Crystal record: YMoN3 (Pmc21)

The starting structure is a calculated one from the Alexandria database (agm002164009).

Our DFT code relaxed the cell in HSE06, with our DFT code's soft PAW datasets, plane waves to 420 eV, Gaussian smearing of 0.02 eV. A copy was also relaxed with r2SCAN (our DFT code), r2SCAN+SOC (our DFT code) and the machine-learned potential PET-OMat-S+D3(BJ).

Computing times, on virtual CPUs of a shared AMD EPYC server
Method | k-points | One run
HSE06 (our DFT code) | 8×5×5 | 64 s on 4 CPUs
r2SCAN (our DFT code) | 8×5×5 | 60 s on 1 CPU
r2SCAN+SOC (our DFT code) | 8×5×5 | 2 min on 1 CPU
r2SCAN-L (VASP) | 8×5×5 | not given
r2SCANh (our DFT code) | 5×3×3 | 72 s on 1 CPU
PET-OMat-S+D3(BJ) | n/a | under 1 s on 1 CPU
One run is the wall time to compute the 10-atom cell from scratch, at fixed geometry with those k-points, plus any analysis of its bands, orbitals and charges, which differs between methods. Semilocal runs correct the energies, forces and stresses of r2SCANh (our DFT code) for a coarse k-mesh, and a single run's time leaves them out.

Orthorhombic, Pmc21 (No. 26), with a = 3.524 Å, b = 5.932 Å, c = 6.157 Å
N 2a (0, 0.227, 0.367), 2b (1/2, 0.108, 0.699), 2b (1/2, 0.419, 0.081)
Y 2a (0, 0.154, 0.000)
Mo 2b (1/2, 0.306, 0.473)

Y has 8 N at 2.30 to 2.65 Å; Mo has 4 N at 1.76 to 1.94 Å.

At 0 K, HSE06 finds no imaginary vibration at the zone centre.

Property | Method and value
Band gap (eV) | HSE06 gives 1.97, r2SCAN gives 1.28, r2SCAN+SOC gives 1.25
Formation energy (eV/atom) | HSE06 gives −0.908, r2SCAN gives −1.090, r2SCAN+SOC gives −1.088, PET-OMat-S+D3(BJ) gives −1.062
Volume per atom (Å³) | HSE06 gives 12.87, r2SCAN gives 13.02, r2SCAN+SOC gives 13.02, PET-OMat-S+D3(BJ) gives 12.81
Bulk modulus (GPa) | PET-OMat-S+D3(BJ) gives 144
Harmonic-mean electron mass (m_e) | r2SCAN+SOC gives 0.947
Harmonic-mean hole mass (m_e) | r2SCAN gives 1.14, r2SCAN+SOC gives 1.14

In HSE06 the gap is indirect. RPA@r2SCAN in the program VASP has no result, as it didn't converge within the allowed steps.